Relaxed structures: Ru5Co3

Films of Ru5Co3 with (11-20) faces were cut to different thicknesses. Each has the bulk's composition, and bare surfaces. The in-plane lattice was held at the bulk's, and all atoms relaxed.

Ru5Co3 (P3m1), spin-polarized, relaxed in r2SCAN (doubtful):
{"group": "P3m1", "cell": {"a": 2.658, "c": 16.532}, "sites": [["Co", "1b", "1/3", "2/3", 0.0655], ["Co", "1b", "1/3", "2/3", 0.8174], ["Co", "1c", "2/3", "1/3", 0.1796], ["Ru", "1b", "1/3", "2/3", 0.3059], ["Ru", "1b", "1/3", "2/3", 0.5643], ["Ru", "1c", "2/3", "1/3", 0.4341], ["Ru", "1c", "2/3", "1/3", 0.6932], ["Ru", "1c", "2/3", "1/3", 0.94]]}

The (11-20) surface of Ru5Co3 (P3m1), 4.0 Å film, spin-polarized, relaxed in PBEsol:
24
Lattice="16.322 0 0 0 4.5738 0 0 0 15.6408" pbc="T T F"
Ru 7.111 0.666 6.586
Ru 11.333 0.683 6.6
Ru 0.999 3.887 6.608
Ru 4.993 3.891 6.599
Ru 9.231 3.913 6.591
Co 2.991 0.642 6.681
Co 15.277 0.653 6.678
Co 13.355 3.954 6.685
Ru 0.949 1.605 7.82
Ru 5.008 1.605 7.82
Ru 9.238 1.641 7.82
Co 13.403 1.648 7.82
Co 2.969 2.888 7.82
Ru 7.098 2.948 7.82
Ru 11.35 2.965 7.82
Co 15.271 3.005 7.82
Co 2.991 0.642 8.96
Ru 11.333 0.683 9.041
Co 15.277 0.653 8.962
Ru 0.999 3.887 9.032
Ru 4.993 3.891 9.042
Ru 9.231 3.913 9.049
Co 13.355 3.954 8.955
Ru 7.111 0.666 9.055

The (11-20) surface of Ru5Co3 (P3m1), 4.0 Å film, spin-polarized, relaxed in r2SCAN (doubtful):
24
Lattice="16.5318 0 0 0 4.6039 0 0 0 15.6408" pbc="T T F"
Ru 7.231 0.661 6.582
Ru 11.447 0.718 6.571
Ru 0.989 3.873 6.589
Ru 5.116 3.88 6.568
Ru 9.345 3.941 6.579
Co 3.037 0.636 6.652
Co 15.45 0.69 6.668
Co 13.514 3.979 6.655
Ru 0.989 1.537 7.82
Ru 5.095 1.547 7.82
Co 13.541 1.567 7.82
Ru 9.381 1.667 7.82
Ru 7.174 2.953 7.82
Ru 11.48 3.043 7.82
Co 3.049 3.065 7.82
Co 15.412 3.112 7.82
Co 3.037 0.636 8.988
Co 15.45 0.69 8.973
Co 13.514 3.979 8.986
Ru 7.231 0.661 9.059
Ru 11.447 0.718 9.07
Ru 0.989 3.873 9.051
Ru 5.116 3.88 9.073
Ru 9.345 3.941 9.062

The (11-20) surface of Ru5Co3 (P3m1), 5.3 Å film, spin-polarized, relaxed in PBEsol:
32
Lattice="16.322 0 0 0 4.5738 0 0 0 16.9612" pbc="T T F"
Ru 7.093 0.707 6.554
Ru 11.324 0.724 6.582
Ru 0.995 3.855 6.632
Ru 5.007 3.863 6.566
Ru 9.24 3.871 6.553
Co 2.997 0.658 6.746
Co 15.278 0.648 6.799
Co 13.352 3.954 6.788
Ru 0.988 1.581 7.805
Ru 5.022 1.569 7.812
Ru 9.218 1.568 7.797
Co 13.356 1.622 7.814
Co 3.007 2.958 7.813
Ru 7.119 3.012 7.799
Ru 11.309 3.013 7.806
Co 15.271 2.986 7.799
Co 3.007 0.671 9.148
Ru 5.022 3.856 9.149
Co 13.356 3.909 9.147
Ru 7.119 0.725 9.162
Ru 11.309 0.726 9.155
Co 15.271 0.699 9.162
Ru 0.988 3.868 9.156
Ru 9.218 3.855 9.164
Co 13.352 1.667 10.173
Co 2.997 2.945 10.215
Co 15.278 2.935 10.162
Ru 0.995 1.568 10.329
Ru 5.007 1.577 10.395
Ru 9.24 1.584 10.408
Ru 7.093 2.994 10.407
Ru 11.324 3.011 10.38

The (11-20) surface of Ru5Co3 (P3m1), 6.6 Å film, spin-polarized, relaxed in PBEsol:
40
Lattice="16.322 0 0 0 4.5738 0 0 0 18.2815" pbc="T T F"
Ru 7.101 0.739 6.54
Ru 9.227 3.839 6.536
Ru 11.373 0.721 6.57
Ru 4.978 3.842 6.56
Ru 0.979 3.868 6.612
Co 2.994 0.685 6.728
Co 15.251 0.676 6.769
Co 13.382 3.905 6.769
Ru 0.973 1.572 7.791
Ru 5.023 1.565 7.796
Ru 9.232 1.561 7.768
Ru 7.112 3.012 7.781
Ru 11.315 3.012 7.786
Co 13.37 1.61 7.892
Co 2.983 2.965 7.853
Co 15.279 3.016 7.887
Co 2.992 0.744 9.141
Co 15.288 0.741 9.141
Ru 7.127 0.752 9.141
Ru 11.319 0.772 9.141
Ru 0.997 3.809 9.141
Ru 5.003 3.813 9.141
Ru 9.226 3.817 9.141
Co 13.343 3.855 9.141
Co 13.37 1.61 10.389
Co 2.983 2.965 10.428
Co 15.279 3.016 10.395
Ru 0.973 1.572 10.491
Ru 5.023 1.565 10.486
Ru 9.232 1.561 10.514
Ru 7.112 3.012 10.501
Ru 11.315 3.012 10.496
Co 15.251 0.676 11.513
Co 13.382 3.905 11.512
Co 2.994 0.685 11.554
Ru 7.101 0.739 11.742
Ru 11.373 0.721 11.711
Ru 4.978 3.842 11.721
Ru 9.227 3.839 11.745
Ru 0.979 3.868 11.669

The (11-20) surface of Ru5Co3 (P3m1), 6.6 Å film, spin-polarized, relaxed in r2SCAN (doubtful):
40
Lattice="16.5318 0 0 0 4.6039 0 0 0 18.2815" pbc="T T F"
Ru 7.233 0.771 6.516
Ru 9.329 3.829 6.512
Ru 5.091 3.867 6.542
Ru 11.478 0.73 6.55
Ru 0.98 3.846 6.565
Co 3.036 0.688 6.727
Co 15.451 0.702 6.781
Co 13.527 3.895 6.763
Ru 0.995 1.574 7.81
Ru 5.121 1.566 7.774
Ru 9.346 1.558 7.774
Ru 7.213 3.044 7.767
Ru 11.437 3.037 7.778
Co 3.051 3.095 7.822
Co 13.507 1.544 7.851
Co 15.462 3.069 7.858
Co 3.066 0.743 9.141
Ru 7.217 0.778 9.141
Ru 11.436 0.757 9.141
Co 15.461 0.767 9.141
Ru 5.132 3.84 9.141
Ru 9.324 3.833 9.141
Ru 0.99 3.878 9.141
Co 13.496 3.851 9.141
Co 13.507 1.544 10.43
Co 15.462 3.069 10.423
Ru 0.995 1.574 10.471
Ru 5.121 1.566 10.507
Ru 9.346 1.558 10.507
Ru 7.213 3.044 10.515
Ru 11.437 3.037 10.503
Co 3.051 3.095 10.46
Co 15.451 0.702 11.5
Co 13.527 3.895 11.518
Co 3.036 0.688 11.554
Ru 11.478 0.73 11.731
Ru 0.98 3.846 11.717
Ru 5.091 3.867 11.74
Ru 7.233 0.771 11.765
Ru 9.329 3.829 11.77
